Relaxed structures: Ga6AlAs6Sb

In Ga6AlAs6Sb, every As atom was replaced by N or P. Each began in the structure of Ga6AlAs6Sb, and the atoms and the lattice relaxed within its symmetry.

Ga6AlN6Sb (R3m), relaxed in PBEsol (VASP):
{"group": "R3m", "cell": {"a": 3.16, "c": 64.238}, "sites": [["Al", "3a", 0, 0, 0.1447], ["Ga", "3a", 0, 0, 0.0234], ["Ga", "3a", 0, 0, 0.2659], ["Ga", "3a", 0, 0, 0.4384], ["Ga", "3a", 0, 0, 0.5583], ["Ga", "3a", 0, 0, 0.7311], ["Ga", "3a", 0, 0, 0.8512], ["N", "3a", 0, 0, 0.0544], ["N", "3a", 0, 0, 0.1741], ["N", "3a", 0, 0, 0.4689], ["N", "3a", 0, 0, 0.5886], ["N", "3a", 0, 0, 0.7614], ["N", "3a", 0, 0, 0.8815], ["Sb", "3a", 0, 0, 0.3081]]}

Ga6AlP6Sb (R3m), relaxed in PBEsol (VASP):
{"group": "R3m", "cell": {"a": 3.913, "c": 67.3}, "sites": [["Al", "3a", 0, 0, 0.1429], ["Ga", "3a", 0, 0, 0.0043], ["Ga", "3a", 0, 0, 0.2817], ["Ga", "3a", 0, 0, 0.4298], ["Ga", "3a", 0, 0, 0.5688], ["Ga", "3a", 0, 0, 0.7169], ["Ga", "3a", 0, 0, 0.856], ["P", "3a", 0, 0, 0.0389], ["P", "3a", 0, 0, 0.1781], ["P", "3a", 0, 0, 0.465], ["P", "3a", 0, 0, 0.6039], ["P", "3a", 0, 0, 0.7519], ["P", "3a", 0, 0, 0.891], ["Sb", "3a", 0, 0, 0.3209]]}

Ga6AlP6Sb (R3m), held on the lattice of Ga6AlAs6Sb, relaxed in r2SCAN (VASP):
{"group": "R3m", "cell": {"a": 4.059, "c": 69.601}, "sites": [["Al", "3a", 0, 0, 0.1428], ["Ga", "3a", 0, 0, 0.0041], ["Ga", "3a", 0, 0, 0.2819], ["Ga", "3a", 0, 0, 0.4299], ["Ga", "3a", 0, 0, 0.5689], ["Ga", "3a", 0, 0, 0.7169], ["Ga", "3a", 0, 0, 0.8559], ["P", "3a", 0, 0, 0.0388], ["P", "3a", 0, 0, 0.1778], ["P", "3a", 0, 0, 0.465], ["P", "3a", 0, 0, 0.6039], ["P", "3a", 0, 0, 0.7518], ["P", "3a", 0, 0, 0.8909], ["Sb", "3a", 0, 0, 0.3215]]}

Ga6AlP6Sb (R3m), held on the lattice of Ga6AlAs6Sb, relaxed in PBEsol (VASP):
{"group": "R3m", "cell": {"a": 4.055, "c": 69.531}, "sites": [["Al", "3a", 0, 0, 0.8571], ["Ga", "3a", 0, 0, 0.1441], ["Ga", "3a", 0, 0, 0.2831], ["Ga", "3a", 0, 0, 0.4313], ["Ga", "3a", 0, 0, 0.5701], ["Ga", "3a", 0, 0, 0.7183], ["Ga", "3a", 0, 0, 0.9958], ["P", "3a", 0, 0, 0.1091], ["P", "3a", 0, 0, 0.2481], ["P", "3a", 0, 0, 0.3961], ["P", "3a", 0, 0, 0.535], ["P", "3a", 0, 0, 0.8221], ["P", "3a", 0, 0, 0.9611], ["Sb", "3a", 0, 0, 0.6787]]}
